Relaxed structures: Ti3Co3Ge2Si

In Ti3Co3Ge2Si, every Ti atom was replaced by Zr, Hf or W. Each began in the structure of Ti3Co3Ge2Si, and the atoms and the lattice relaxed within its symmetry.

W3Co3Ge2Si (P-62m), held on the lattice of Ti3Co3Ge2Si, relaxed in PBEsol (VASP):
{"group": "P-62m", "cell": {"a": 6.078, "c": 3.658}, "sites": [["Co", "3f", 0, 0.2447, 0], ["Ge", "2c", "1/3", "2/3", 0], ["Si", "1b", 0, 0, 0.5], ["W", "3g", 0, 0.5883, 0.5]]}
